Relaxed structures: Ca6SeTe5

Films of Ca6SeTe5 with (010) faces were cut to different thicknesses. Each has the bulk's composition, and bare surfaces. Indices refer to the conventional cell of the ordered crystal (C2/m). On the cubic axes of the simpler crystal in which Se and Te aren't told apart, (010) is of the type {110}. The in-plane lattice was held at the bulk's, and all atoms relaxed.

The (010) surface of Ca6SeTe5 (C2/m), 6.6 Å film, relaxed in HSE06:
12
Lattice="7.7241 0.0004 0 -2.5801 7.2863 0 0 0 17.4811" pbc="T T F"
Te 0 0 6.446
Te 2.572 3.643 6.446
Ca 5.102 1.757 6.749
Ca 0.042 5.53 6.749
Se 3.862 0 8.741
Ca 1.335 1.787 8.741
Te -1.29 3.643 8.741
Ca 3.809 5.5 8.741
Ca 5.102 1.757 10.732
Ca 0.042 5.53 10.732
Te 0 0 11.035
Te 2.572 3.643 11.035

The (010) surface of Ca6SeTe5 (C2/m), 6.6 Å film, relaxed in PBEsol:
12
Lattice="7.6208 0.0002 0 -2.5458 7.1891 0 0 0 17.4811" pbc="T T F"
Te 0 0 6.468
Te 2.538 3.595 6.468
Ca 5.032 1.731 6.763
Ca 0.043 5.459 6.763
Se 3.81 0 8.741
Ca 1.32 1.761 8.741
Te -1.273 3.595 8.741
Ca 3.756 5.428 8.741
Ca 5.032 1.731 10.718
Ca 0.043 5.459 10.718
Te 0 0 11.013
Te 2.538 3.595 11.013

The (010) surface of Ca6SeTe5 (C2/m), 6.6 Å film, relaxed in r2SCAN:
12
Lattice="7.7244 0.0005 0 -2.5801 7.2862 0 0 0 17.4811" pbc="T T F"
Te 0 0 6.447
Te 2.572 3.643 6.447
Ca 5.101 1.756 6.748
Ca 0.043 5.531 6.748
Se 3.862 0 8.741
Ca 1.336 1.787 8.741
Te -1.29 3.643 8.741
Ca 3.809 5.5 8.741
Ca 5.101 1.756 10.733
Ca 0.043 5.531 10.733
Te 0 0 11.034
Te 2.572 3.643 11.034

The (010) surface of Ca6SeTe5 (C2/m), 13.2 Å film, relaxed in HSE06:
24
Lattice="7.7241 0.0004 0 -2.5801 7.2863 0 0 0 24.0829" pbc="T T F"
Te 0 0 6.347
Te 2.572 3.643 6.362
Ca 5.103 1.762 6.784
Ca 0.041 5.524 6.784
Ca 1.34 1.77 8.54
Ca 3.804 5.517 8.54
Se 3.862 0 8.708
Te -1.29 3.643 8.747
Te 0 0 10.906
Te 2.572 3.643 10.878
Ca 5.126 1.768 10.952
Ca 0.018 5.519 10.952
Ca 1.308 1.875 13.131
Ca 3.836 5.411 13.131
Te 3.862 0 13.205
Te -1.29 3.643 13.177
Te 0 0 15.335
Se 2.572 3.643 15.375
Ca 5.094 1.874 15.543
Ca 0.05 5.413 15.543
Ca 1.331 1.881 17.299
Ca 3.813 5.406 17.299
Te 3.862 0 17.721
Te -1.29 3.643 17.736

The (010) surface of Ca6SeTe5 (C2/m), 13.2 Å film, relaxed in PBEsol:
24
Lattice="7.6208 0.0002 0 -2.5458 7.1891 0 0 0 24.0829" pbc="T T F"
Te 0 0 6.418
Te 2.538 3.595 6.435
Ca 5.032 1.736 6.841
Ca 0.043 5.454 6.841
Ca 1.322 1.744 8.599
Ca 3.753 5.446 8.599
Se 3.81 0 8.762
Te -1.273 3.595 8.79
Te 0 0 10.929
Te 2.538 3.595 10.891
Ca 5.054 1.741 10.96
Ca 0.021 5.448 10.96
Ca 1.294 1.854 13.123
Ca 3.781 5.336 13.123
Te 3.81 0 13.192
Te -1.273 3.595 13.154
Te 0 0 15.293
Se 2.538 3.595 15.321
Ca 5.026 1.851 15.484
Ca 0.049 5.338 15.484
Ca 1.316 1.859 17.242
Ca 3.759 5.33 17.242
Te 3.81 0 17.648
Te -1.273 3.595 17.665

The (010) surface of Ca6SeTe5 (C2/m), 13.2 Å film, relaxed in r2SCAN:
24
Lattice="7.7244 0.0005 0 -2.5801 7.2862 0 0 0 24.0829" pbc="T T F"
Te 0 0 6.354
Te 2.572 3.643 6.367
Ca 5.101 1.76 6.78
Ca 0.043 5.527 6.78
Ca 1.341 1.77 8.546
Ca 3.803 5.517 8.546
Se 3.862 0 8.709
Te -1.29 3.643 8.74
Te 0 0 10.91
Ca 5.126 1.769 10.948
Te 2.572 3.643 10.883
Ca 0.018 5.518 10.948
Ca 1.308 1.875 13.135
Ca 3.836 5.412 13.135
Te 3.862 0 13.2
Te -1.29 3.643 13.173
Te 0 0 15.343
Se 2.572 3.643 15.374
Ca 5.093 1.874 15.537
Ca 0.051 5.413 15.537
Ca 1.333 1.884 17.303
Ca 3.811 5.403 17.303
Te 3.862 0 17.716
Te -1.29 3.643 17.729

The (010) surface of Ca6SeTe5 (C2/m), 19.8 Å film, relaxed in HSE06:
36
Lattice="7.7241 0.0004 0 -2.5801 7.2863 0 0 0 30.6848" pbc="T T F"
Te 0 0 6.312
Te 2.572 3.643 6.327
Ca 5.102 1.761 6.725
Ca 0.042 5.526 6.725
Ca 1.339 1.771 8.516
Ca 3.805 5.515 8.516
Se 3.862 0 8.654
Te -1.29 3.643 8.687
Te 0 0 10.881
Ca 5.124 1.763 10.866
Te 2.572 3.643 10.86
Ca 0.02 5.523 10.866
Te 3.862 0 13.129
Te -1.29 3.643 13.088
Ca 1.31 1.874 13.165
Ca 3.834 5.412 13.165
Te 0 0 15.342
Ca 5.078 1.901 15.342
Se 2.572 3.643 15.342
Ca 0.066 5.385 15.342
Ca 1.31 1.874 17.52
Ca 3.834 5.412 17.52
Te 3.862 0 17.556
Te -1.29 3.643 17.597
Te 0 0 19.804
Ca 5.124 1.763 19.819
Te 2.572 3.643 19.825
Ca 0.02 5.523 19.819
Se 3.862 0 22.031
Te -1.29 3.643 21.998
Ca 1.339 1.771 22.169
Ca 3.805 5.515 22.169
Ca 5.102 1.761 23.96
Ca 0.042 5.526 23.96
Te 0 0 24.372
Te 2.572 3.643 24.358

The (010) surface of Ca6SeTe5 (C2/m), 19.8 Å film, relaxed in PBEsol:
36
Lattice="7.6208 0.0002 0 -2.5458 7.1891 0 0 0 30.6848" pbc="T T F"
Te 0 0 6.428
Te 2.538 3.595 6.444
Ca 5.032 1.735 6.827
Ca 0.043 5.455 6.827
Ca 1.321 1.745 8.619
Ca 3.754 5.444 8.619
Se 3.81 0 8.751
Te -1.273 3.595 8.775
Te 0 0 10.949
Ca 5.051 1.737 10.921
Te 2.538 3.595 10.917
Ca 0.024 5.453 10.921
Te -1.273 3.595 13.109
Te 3.81 0 13.162
Ca 1.296 1.852 13.197
Ca 3.779 5.338 13.197
Te 0 0 15.342
Ca 5.014 1.878 15.342
Se 2.538 3.595 15.342
Ca 0.061 5.311 15.342
Te 3.81 0 17.523
Ca 1.296 1.852 17.488
Ca 3.779 5.338 17.488
Te -1.273 3.595 17.576
Te 0 0 19.736
Ca 5.051 1.737 19.764
Te 2.538 3.595 19.767
Ca 0.024 5.453 19.764
Se 3.81 0 21.933
Te -1.273 3.595 21.909
Ca 1.321 1.745 22.066
Ca 3.754 5.444 22.066
Ca 5.032 1.735 23.858
Ca 0.043 5.455 23.858
Te 2.538 3.595 24.241
Te 0 0 24.257

The (010) surface of Ca6SeTe5 (C2/m), 19.8 Å film, relaxed in r2SCAN:
36
Lattice="7.7244 0.0005 0 -2.5801 7.2862 0 0 0 30.6848" pbc="T T F"
Te 0 0 6.317
Te 2.572 3.643 6.331
Ca 5.101 1.758 6.722
Ca 0.044 5.528 6.722
Ca 1.34 1.771 8.52
Ca 3.804 5.516 8.52
Se 3.862 0 8.656
Te -1.29 3.643 8.681
Te 0 0 10.882
Ca 5.124 1.764 10.864
Te 2.572 3.643 10.861
Ca 0.02 5.523 10.864
Te 3.862 0 13.127
Te -1.29 3.643 13.089
Ca 1.311 1.875 13.166
Ca 3.833 5.412 13.166
Te 0 0 15.342
Ca 5.078 1.9 15.342
Se 2.572 3.643 15.342
Ca 0.067 5.386 15.342
Ca 1.311 1.875 17.519
Ca 3.833 5.412 17.519
Te 3.862 0 17.557
Te -1.29 3.643 17.596
Te 0 0 19.803
Ca 5.124 1.764 19.821
Te 2.572 3.643 19.824
Ca 0.02 5.523 19.821
Se 3.862 0 22.029
Te -1.29 3.643 22.004
Ca 1.34 1.771 22.164
Ca 3.804 5.516 22.164
Ca 5.101 1.758 23.963
Ca 0.044 5.528 23.963
Te 0 0 24.368
Te 2.572 3.643 24.354
